Relaxed structures: GeSi3O8

One point defect at a time was put into GeSi3O8: O vacancy (site 1 of 3); Si vacancy (site 1 of 2); O interstitial. The perfect cell has 24 atoms. Its lattice was held, and the atoms relaxed.

A neutral O vacancy (site 1 of 3) in GeSi3O8 (Cmmm), 24-atom cell, relaxed in r2SCAN (VASP):
{"group": "Imm2", "cell": {"a": 5.972, "b": 10.909, "c": 6.018}, "sites": [["Ge", "4d", 0, 0.2502, 0.0006], ["O", "2a", 0, 0, 0.2984], ["O", "2b", 0, 0.5, 0.3059], ["O", "2b", 0, 0.5, 0.6931], ["O", "4d", 0, 0.2476, 0.3148], ["O", "4d", 0, 0.2518, 0.6867], ["O", "8e", 0.1972, 0.1182, 0.9918], ["O", "8e", 0.1987, 0.3819, 0.0035], ["Si", "2a", 0, 0, 0.0115], ["Si", "2b", 0, 0.5, 0.0017], ["Si", "4d", 0, 0.1171, 0.5077], ["Si", "4d", 0, 0.3764, 0.4976]]}

A neutral O vacancy (site 1 of 3) in GeSi3O8 (Cmmm), 24-atom cell, relaxed in PBEsol (VASP):
{"group": "Imm2", "cell": {"a": 5.987, "b": 10.948, "c": 6.033}, "sites": [["Ge", "4d", 0, 0.2498, 0.9991], ["O", "2a", 0, 0, 0.3066], ["O", "2a", 0, 0, 0.694], ["O", "2b", 0, 0.5, 0.7017], ["O", "4d", 0, 0.248, 0.3133], ["O", "4d", 0, 0.2526, 0.6848], ["O", "8e", 0.1973, 0.3817, 0.009], ["O", "8e", 0.1987, 0.118, 0.996], ["Si", "2a", 0, 0, 0.9983], ["Si", "2b", 0, 0.5, 0.9904], ["Si", "4d", 0, 0.1236, 0.5023], ["Si", "4d", 0, 0.3827, 0.4921]]}

A neutral Si vacancy (site 1 of 2) in GeSi3O8 (Cmmm), 24-atom cell, spin-polarized, relaxed in r2SCAN (VASP):
23
Lattice="5.9715 0 0 0 -6.0183 0 -2.9858 3.0091 -5.4546" pbc="T T T"
O 2.986 -1.161 -5.446
Si 0 0 -5.449
O 2.986 1.161 -5.446
O -1.854 -3.009 -4.177
O 1.854 -3.009 -4.177
O -1.182 0 -4.16
O 1.182 0 -4.16
Si 2.986 0 -4.106
Ge 2.986 -3.009 -2.737
O 2.986 -1.115 -2.733
Ge 0 0 -2.748
O 2.986 1.115 -2.733
O 0 -4.181 -2.57
O 0 -1.837 -2.57
Si 0 -3.009 -1.356
O 1.796 -3.009 -1.301
O 4.175 -3.009 -1.301
O 1.198 0 -1.287
Si 2.986 0 -1.308
O 4.774 0 -1.287
O 2.986 -4.764 -0.138
O 2.986 -1.254 -0.138
Si 0 0 -0.013

A neutral O interstitial in GeSi3O8 (Cmmm), 24-atom cell, relaxed in r2SCAN (VASP):
25
Lattice="5.9715 0 0 0 -6.0183 0 -2.9858 3.0091 -5.4546" pbc="T T T"
Si -2.894 -2.951 -5.442
O 0.044 -1.81 -5.375
Si 0.019 0.059 -5.45
O 0.007 1.879 -5.391
O 1.854 -3.154 -4.175
O 1.174 0.133 -4.209
Si 2.996 0.073 -4.222
O -1.756 -2.994 -4.116
Si 0.073 -3.011 -4.072
O -1.177 0.018 -4.137
O 2.534 -1.208 -3.208
O 0.056 -4.115 -2.719
Ge 3.04 -3.141 -2.72
O 0.055 -1.877 -2.719
Ge 0.055 0.013 -2.719
O 3.04 1.043 -2.719
O 3.555 -1.202 -2.226
Si 0.036 -3.011 -1.365
O 4.227 -3.155 -1.264
O 1.867 -2.993 -1.321
O 1.287 0.017 -1.3
Si 3.086 0.075 -1.214
O 4.909 0.136 -1.227
O 0.065 -1.811 -0.062
O 0.103 -4.139 -0.046

A neutral O interstitial in GeSi3O8 (Cmmm), 24-atom cell, relaxed in PBEsol (VASP):
25
Lattice="5.9872 0 0 0 -6.033 0 -2.9936 3.0165 -5.4741" pbc="T T T"
Si -2.9 -2.958 -5.46
Si 0.017 0.058 -5.47
O 0.044 -1.813 -5.393
O 0.005 1.883 -5.413
O 1.86 -3.167 -4.189
O -1.179 0.019 -4.152
O 1.178 0.138 -4.224
Si 3.004 0.074 -4.236
O -1.76 -3 -4.129
Si 0.074 -3.018 -4.087
O 2.525 -1.203 -3.214
O 0.055 -4.125 -2.728
Ge 3.05 -3.153 -2.728
O 0.055 -1.882 -2.728
Ge 0.056 0.012 -2.728
O 3.05 1.044 -2.728
O 3.568 -1.208 -2.244
Si 0.038 -3.018 -1.369
O 4.239 -3.167 -1.266
O 1.871 -3.001 -1.327
O 1.289 0.02 -1.304
Si 3.095 0.073 -1.221
O 4.92 0.136 -1.233
O 0.068 -1.813 -0.064
O 0.106 -4.149 -0.044
